Crystal record: Cs4Sb3Cl3 (Cm)

Cs4Sb3Cl3 was modelled from Cs4P3Cl3 (Cm; itself made from Cs2Se3 by substitution) by replacing P by Sb.

Structure relaxed by PBEsol in the program VASP.

Computing times, on virtual CPUs of a shared server
Method | k-points | One run
PBEsol (VASP) | 5×5×4 | 4.5 min on 2 CPUs
One run is the wall time to compute the 10-atom cell from scratch, at fixed geometry with those k-points, plus any analysis of its bands, orbitals and charges, which differs between methods.

An atom moved by 1.1 Å as the cell relaxed, so its bonds may not be those that it was built with. The cell's proportions changed by 36% as it relaxed. A machine-learned potential finds that this structure, once disturbed, distorts and gains at least 89 meV per atom. The density of states is a broadened average over interpolated bands, and can be 20% or more from the value at the Fermi level itself.

The crystal is monoclinic (Cm). Its primitive cell in extended XYZ format, in Å:
10
Lattice="5.6811 -4.7367 1.5077 5.6811 4.7367 1.5077 2.3932 0 9.187" pbc="T T T"
Sb 9.977 -1.399 7.592
Sb 9.977 1.399 7.592
Sb 10.573 0 9.946
Cl 3.207 2.293 2.436
Cl 3.207 -2.293 2.436
Cl 4.407 0 7.28
Cs 6.707 0 9.536
Cs 6.855 0 4.898
Cs 2.42 0 4.703
Cs 11.213 0 3.693

Method | Formation energy (eV/atom) | Volume per atom (Å³) | Density of states at E_F (states/eV per atom)
PBEsol | −1.031 | 46.03 | 1.06

It has no band gap in PBEsol, and the states at the Fermi level are mainly Sb p. Local-orbital LDA in the program SIESTA has no result, as its relaxation didn't settle in 14 steps. The machine-learned potential PET-OMat-S has no result, as it relaxes the parent to another structure.